Relaxed structures: Sr2HfZrO6

The Zr and Hf atoms of Sr2HfZrO6 were arranged in different patterns on the sites that they share. All patterns used one cell of 20 atoms with 4 of these sites, and the atoms and the lattice relaxed.

Sr2HfZrO6 (C2/m), relaxed in PBEsol (VASP):
{"group": "C2/m", "cell": {"a": 9.97, "b": 5.779, "c": 5.799, "beta": 125.51}, "sites": [["Hf", "2d", 0, 0.5, 0.5], ["O", "4i", 0.2487, 0.5, 0.8294], ["O", "8j", 0.0443, 0.251, 0.2957], ["Sr", "4i", 0.2498, 0, 0.7394], ["Zr", "2a", 0, 0, 0]]}
